Relaxed structures: SiN2

In SiN2, one Si atom in 8 was replaced by Ge or As. All runs used one cell of 24 atoms, in which the atoms and the lattice relaxed.

Ge substituting for Si in SiN2 (Pa-3), 1 in 8, relaxed in r2SCAN (VASP):
{"group": "R-3", "cell": {"a": 6.325, "c": 15.474}, "sites": [["Ge", "3a", 0, 0, 0], ["N", "6c", 0, 0, 0.2017], ["N", "6c", 0, 0, 0.2975], ["N", "18f", 0.0388, 0.7607, 0.0695], ["N", "18f", 0.0398, 0.7708, 0.5674], ["Si", "3b", 0, 0, 0.5], ["Si", "9d", 0, 0.5, 0.5], ["Si", "9e", 0, 0.5, 0]]}

Ge substituting for Si in SiN2 (Pa-3), 1 in 8, relaxed in PBEsol (VASP):
{"group": "R-3", "cell": {"a": 6.327, "c": 15.481}, "sites": [["Ge", "3a", 0, 0, 0], ["N", "6c", 0, 0, 0.2021], ["N", "6c", 0, 0, 0.2971], ["N", "18f", 0.04, 0.7612, 0.0697], ["N", "18f", 0.0409, 0.7713, 0.5676], ["Si", "3b", 0, 0, 0.5], ["Si", "9d", 0, 0.5, 0.5], ["Si", "9e", 0, 0.5, 0]]}

Ge substituting for Si in SiN2 (Pa-3), 1 in 8, relaxed in mBEEF (VASP):
{"group": "R-3", "cell": {"a": 6.307, "c": 15.432}, "sites": [["Ge", "3a", 0, 0, 0], ["N", "6c", 0, 0, 0.2015], ["N", "6c", 0, 0, 0.2977], ["N", "18f", 0.0384, 0.761, 0.0694], ["N", "18f", 0.0394, 0.7705, 0.5674], ["Si", "3b", 0, 0, 0.5], ["Si", "9d", 0, 0.5, 0.5], ["Si", "9e", 0, 0.5, 0]]}

Ge substituting for Si in SiN2 (Pa-3), 1 in 8, relaxed in HSE06 (VASP):
{"group": "R-3", "cell": {"a": 6.294, "c": 15.397}, "sites": [["Ge", "3a", 0, 0, 0], ["N", "6c", 0, 0, 0.2021], ["N", "6c", 0, 0, 0.2971], ["N", "18f", 0.04, 0.7616, 0.0696], ["N", "18f", 0.0408, 0.7713, 0.5676], ["Si", "3b", 0, 0, 0.5], ["Si", "9d", 0, 0.5, 0.5], ["Si", "9e", 0, 0.5, 0]]}

As substituting for Si in SiN2 (Pa-3), 1 in 8, spin-polarized, relaxed in r2SCAN (VASP):
{"group": "R-3", "cell": {"a": 6.371, "c": 15.552}, "sites": [["As", "3a", 0, 0, 0], ["N", "6c", 0, 0, 0.2011], ["N", "6c", 0, 0, 0.2971], ["N", "18f", 0.0388, 0.7522, 0.0714], ["N", "18f", 0.041, 0.7723, 0.5677], ["Si", "3b", 0, 0, 0.5], ["Si", "9d", 0, 0.5, 0.5], ["Si", "9e", 0, 0.5, 0]]}

As substituting for Si in SiN2 (Pa-3), 1 in 8, spin-polarized, relaxed in PBEsol (VASP):
{"group": "R-3", "cell": {"a": 6.373, "c": 15.561}, "sites": [["As", "3a", 0, 0, 0], ["N", "6c", 0, 0, 0.2016], ["N", "6c", 0, 0, 0.2967], ["N", "18f", 0.0399, 0.7527, 0.0716], ["N", "18f", 0.0423, 0.7729, 0.5678], ["Si", "3b", 0, 0, 0.5], ["Si", "9d", 0, 0.5, 0.5], ["Si", "9e", 0, 0.5, 0]]}

As substituting for Si in SiN2 (Pa-3), 1 in 8, spin-polarized, relaxed in mBEEF (VASP):
{"group": "R-3", "cell": {"a": 6.357, "c": 15.521}, "sites": [["As", "3a", 0, 0, 0], ["N", "6c", 0, 0, 0.201], ["N", "6c", 0, 0, 0.2973], ["N", "18f", 0.0385, 0.2863, 0.0714], ["N", "18f", 0.0406, 0.2685, 0.5676], ["Si", "3b", 0, 0, 0.5], ["Si", "9d", 0, 0.5, 0.5], ["Si", "9e", 0, 0.5, 0]]}

As substituting for Si in SiN2 (Pa-3), 1 in 8, spin-polarized, relaxed in HSE06 (VASP):
{"group": "R-3", "cell": {"a": 6.339, "c": 15.471}, "sites": [["As", "3a", 0, 0, 0], ["N", "6c", 0, 0, 0.2016], ["N", "6c", 0, 0, 0.2967], ["N", "18f", 0.0402, 0.7535, 0.0715], ["N", "18f", 0.0416, 0.7724, 0.5678], ["Si", "3b", 0, 0, 0.5], ["Si", "9d", 0, 0.5, 0.5], ["Si", "9e", 0, 0.5, 0]]}
